Computed properties of HfTi2Te (P4/mmm)

The starting structure is a calculated one from the Alexandria database (agm001809557).

Structure relaxed by PBEsol in our DFT code. Relaxed separately: the machine-learned potential PET-OMAD-S.

Computing times, on virtual CPUs of a shared AMD EPYC server
Method | k-points | One run
PBEsol (our DFT code) | 10×10×6 | 26 s on 1 CPU
r2SCAN (our DFT code) | 10×10×6 | 38 s on 1 CPU
HSE06 (our DFT code) | 8×8×5 | 52 s on 2 CPUs
HSEsol (our DFT code) | 8×8×5 | 52 s on 2 CPUs
RPA@r2SCAN (VASP) | n/a | not given
PET-OMAD-S | n/a | under 1 s on 1 CPU
PBEsol+DMFT (w2dynamics) | 14×14×8 | not given
One run is the wall time to compute the 4-atom cell from scratch, at fixed geometry with those k-points, plus any analysis of its bands, orbitals and charges, which differs between methods. The RPA's time for a cell covers about twenty starts of its program, on the primitive cell and several k-meshes, which count as one run. DMFT's k-points and times are for primitive cells, which can have fewer atoms, and one run covers its bands and all the iterations of its loop.

The plasma energy is the unscreened one, from the bands' slopes on the Fermi surface, which was sampled on a fine grid of its own, and not on the k-mesh. It is not the plasmon's energy, which is shifted by transitions between bands. Among metals that have been measured, Drude fits to optical data mostly come within 10% of such values for simple and noble metals. They are up to about 40% lower for transition metals and their compounds, and lower still for strongly correlated ones. The mean over directions is a root mean square. Spin-orbit coupling can matter with Hf: in tests on metals with 5d elements, it lowered the plasma energy by 5% typically and 17% at most. The resistivity is only the part that phonons cause in a perfect, ordered crystal, by the Boltzmann equation with harmonic phonons and no thermal expansion. In tests, half of 74 compounds measured 1.1 to 2 times r2SCAN's value, or 1.2 to 2.1 times PBEsol's, in part from their defects. A quarter measured more, carbides often several times as much, and a few about a third less than was computed. Spin-orbit coupling is left out, and can matter with Hf: in tests with Ta, W, Re, Ir and Pt, leaving it out put the resistivity 4 to 36% low. The mean over directions is the inverse of the mean conductivity, and is near a polycrystal's value.

The crystal is tetragonal (P4/mmm). Its primitive cell in POSCAR format:
HfTi2Te
1.0
3.5012 0 0
0 3.5012 0
0 0 6.0698
Ti Te Hf
2 1 1
Direct
0.5 0.5 0.2608
0.5 0.5 0.7392
0 0 0.5
0 0 0

At 0 K, PBEsol finds no imaginary vibration in a supercell of 128 atoms. The RPA's numerical error is about 5 meV per atom in a crystal with a clear gap and 15 in one without, or at times three times that, so it doesn't resolve smaller differences. In RPA@r2SCAN (VASP), at the PBEsol geometry and so with some strain energy, this crystal's formation energy from the elements is −0.353 eV/atom.

Property | PBEsol | PET-OMAD-S
Formation energy (eV/atom) | −0.384 | −0.363
Volume per atom (Å³) | 18.60 | 18.81
Resistivity from phonons at 300 K (mean over directions), in μΩ cm | 28.6 | n/a
Drude plasma energy (mean over directions), in eV | 3.74 | n/a

It has no band gap in PBEsol, and the states at the Fermi level are mainly Ti d. It has none in HSE06 or HSEsol either. Dynamical mean-field theory (PBEsol+DMFT in w2dynamics; U = 3.7 eV and J = 0.57 eV on Ti d; a static U of 2 eV on Te p) describes the paramagnet at 600 K. Such results depend on U and J, and some true Mott insulators stay metals. The paramagnet is a Fermi liquid. It has a mass enhancement of 1.2 and no large unscreened d moment.